Relaxed structures: Na2PbCdCl6

A uniaxial stress strained Na2PbCdCl6 along [1-100]. Positive strain is tensile. The atoms and the rest of the lattice relaxed, so that the only stress is the imposed one.

Na2PbCdCl6 (R3), relaxed in PBEsol+D3 (SIESTA):
{"group": "R3", "cell": {"a": 6.931, "c": 17.961}, "sites": [["Cd", "3a", 0, 0, 0.6978], ["Cl", "9b", 0.0191, 0.7209, 0.6007], ["Cl", "9b", 0.0296, 0.3415, 0.7648], ["Na", "3a", 0, 0, 0.0003], ["Na", "3a", 0, 0, 0.4897], ["Pb", "3a", 0, 0, 0.2059]]}

Na2PbCdCl6 (R3), +0.5% uniaxial strain along [1-100], relaxed in r2SCAN (our DFT code):
10
Lattice="-2.0248 -6.2707 -3.4855 4.0586 -6.2758 0.004 -2.0247 -6.2751 3.4932" pbc="T T T"
Cl -0.049 -7.481 -2.047
Cl 2.16 -10.725 -1.253
Cl -2.177 -10.723 -1.211
Na 0.005 -18.8 0.014
Pb 0.011 -15.055 0.011
Na 0.002 -9.492 0.004
Cd 0.005 -5.733 0.001
Cl 1.809 -7.483 0.981
Cl -1.75 -7.485 1.07
Cl 0.033 -10.727 2.495

Na2PbCdCl6 (R3), +0.5% uniaxial strain along [1-100], relaxed in PBEsol (our DFT code):
10
Lattice="-2.0206 -6.213 -3.4768 4.0494 -6.2179 0.0039 -2.0206 -6.2174 3.4846" pbc="T T T"
Cl -0.013 -7.401 -2.03
Cl 2.182 -10.617 -1.264
Cl -2.198 -10.616 -1.223
Pb 0.01 -14.926 0.011
Na 0.001 -9.426 0.004
Cd 0.005 -5.673 0.001
Na -0.005 -0.013 0.002
Cl -1.754 -7.405 1.03
Cl 1.777 -7.404 1.003
Cl 0.032 -10.619 2.52

Na2PbCdCl6 (R3), +0.5% uniaxial strain along [1-100], relaxed in PBEsol+D3 (SIESTA):
10
Lattice="-2.0062 -5.9709 -3.4525 4.0279 -5.978 0.0038 -2.0067 -5.9753 3.461" pbc="T T T"
Cl -0.107 -7.153 -1.999
Cl 2.15 -10.192 -1.269
Cl -2.186 -10.186 -1.187
Pb 0.016 -14.233 0.013
Na 0.005 -9.151 0.003
Na 4.023 -5.977 0.005
Cd 0.007 -5.414 0.001
Cl 1.8 -7.156 0.903
Cl -1.674 -7.159 1.097
Cl 0.061 -10.192 2.492

Na2PbCdCl6 (R3), +1% uniaxial strain along [1-100], relaxed in r2SCAN (our DFT code):
10
Lattice="-2.0323 -6.2566 -3.4752 4.0815 -6.2665 0.0078 -2.032 -6.2652 3.4903" pbc="T T T"
Na 2.041 -12.507 -3.463
Cl -0.044 -7.464 -2.044
Cl -2.187 -10.7 -1.2
Cl 2.178 -10.706 -1.24
Pb 0.021 -15.026 0.022
Na 0.003 -9.479 0.008
Cd 0.01 -5.721 0.002
Cl 1.816 -7.47 0.983
Cl -1.753 -7.473 1.068
Cl 0.04 -10.708 2.501

Na2PbCdCl6 (R3), +1% uniaxial strain along [1-100], relaxed in PBEsol (our DFT code):
10
Lattice="-2.0278 -6.1983 -3.4665 4.0723 -6.2081 0.0078 -2.0279 -6.207 3.482" pbc="T T T"
Cl -0.008 -7.384 -2.027
Cl 2.201 -10.597 -1.251
Cl -2.208 -10.593 -1.212
Pb 0.021 -14.896 0.022
Na 0.003 -9.412 0.008
Na 4.063 -6.226 0.012
Cd 0.01 -5.661 0.002
Cl -1.757 -7.392 1.028
Cl 1.784 -7.39 1.004
Cl 0.039 -10.599 2.527

Na2PbCdCl6 (R3), +1% uniaxial strain along [1-100], relaxed in PBEsol+D3 (SIESTA):
10
Lattice="-2.012 -5.957 -3.441 4.0521 -5.9697 0.0067 -2.0126 -5.9645 3.4554" pbc="T T T"
Cl -0.1 -7.136 -1.998
Cl 2.169 -10.175 -1.254
Cl -2.193 -10.164 -1.175
Pb 0.03 -14.205 0.024
Na 0.009 -9.137 0.004
Na 4.043 -5.973 0.01
Cd 0.014 -5.402 0.001
Cl 1.808 -7.143 0.904
Cl -1.674 -7.147 1.093
Cl 0.07 -10.173 2.494

Na2PbCdCl6 (R3), +1.5% uniaxial strain along [1-100], relaxed in r2SCAN (our DFT code):
10
Lattice="-2.0396 -6.2425 -3.4645 4.1041 -6.2572 0.0114 -2.0399 -6.2557 3.488" pbc="T T T"
Na 2.052 -12.489 -3.446
Cl -0.04 -7.449 -2.04
Cl -2.197 -10.678 -1.189
Cl 2.196 -10.686 -1.228
Pb 0.031 -14.998 0.034
Na 0.004 -9.465 0.012
Cd 0.014 -5.709 0.003
Cl 1.823 -7.457 0.985
Cl -1.755 -7.461 1.066
Cl 0.046 -10.69 2.508

Na2PbCdCl6 (R3), +1.5% uniaxial strain along [1-100], relaxed in PBEsol (our DFT code):
10
Lattice="-2.0351 -6.1839 -3.4559 4.0952 -6.1987 0.0116 -2.0352 -6.197 3.4794" pbc="T T T"
Cl -0.003 -7.368 -2.024
Cl -2.217 -10.571 -1.2
Cl 2.219 -10.577 -1.238
Pb 0.031 -14.868 0.033
Na 0.004 -9.398 0.012
Na 4.082 -6.222 0.019
Cd 0.015 -5.648 0.003
Cl -1.76 -7.38 1.026
Cl 1.791 -7.377 1.006
Cl 0.045 -10.58 2.533

Na2PbCdCl6 (R3), +1.5% uniaxial strain along [1-100], relaxed in PBEsol+D3 (SIESTA):
10
Lattice="-2.0178 -5.9433 -3.4299 4.0765 -5.9617 0.0094 -2.018 -5.9535 3.4491" pbc="T T T"
Cl -0.092 -7.119 -1.998
Cl 2.188 -10.159 -1.24
Cl -2.201 -10.142 -1.165
Pb 0.045 -14.177 0.034
Na 0.012 -9.124 0.003
Na 4.062 -5.969 0.014
Cd 0.022 -5.39 0.001
Cl 1.817 -7.13 0.904
Cl -1.673 -7.137 1.089
Cl 0.081 -10.154 2.497

Na2PbCdCl6 (R3), +1.5% uniaxial strain along [1-100], other dimensions held, relaxed in r2SCAN (our DFT code):
10
Lattice="-2.048 -6.2864 -3.4948 4.0959 -6.2864 0 -2.048 -6.2864 3.4948" pbc="T T T"
Cl -0.033 -7.487 -2.058
Cl 2.187 -10.747 -1.261
Cl -2.215 -10.744 -1.224
Pb 0.009 -15.088 0.005
Na -0.008 -9.517 -0.004
Na 4.086 -6.28 0.003
Cd 0.006 -5.743 -0.005
Cl -1.773 -7.497 1.048
Cl 1.81 -7.493 0.985
Cl 0.028 -10.74 2.51

Na2PbCdCl6 (R3), +1.5% uniaxial strain along [1-100], other dimensions held, relaxed in PBEsol (our DFT code):
10
Lattice="-2.0435 -6.2277 -3.4871 4.0869 -6.2277 0 -2.0435 -6.2277 3.4871" pbc="T T T"
Cl 0.003 -7.406 -2.041
Cl 2.21 -10.638 -1.272
Cl -2.237 -10.637 -1.236
Pb 0.009 -14.957 0.005
Na -0.008 -9.449 -0.004
Cd 0.006 -5.682 -0.004
Na -0.01 -0.028 0.003
Cl -1.778 -7.416 1.007
Cl 1.777 -7.413 1.006
Cl 0.027 -10.63 2.537

Na2PbCdCl6 (R3), +1.5% uniaxial strain along [1-100], other dimensions held, relaxed in PBEsol+D3 (SIESTA):
10
Lattice="-2.0315 -5.9836 -3.4666 4.0629 -5.9836 0 -2.0315 -5.9836 3.4666" pbc="T T T"
Cl -0.084 -7.147 -2.015
Cl 2.166 -10.212 -1.276
Cl -2.221 -10.209 -1.197
Pb 0.01 -14.267 0.008
Na -0.007 -9.165 -0.007
Na 4.051 -6.008 0.002
Cd 0.008 -5.415 -0.004
Cl 1.794 -7.159 0.915
Cl -1.706 -7.157 1.066
Cl 0.051 -10.199 2.507
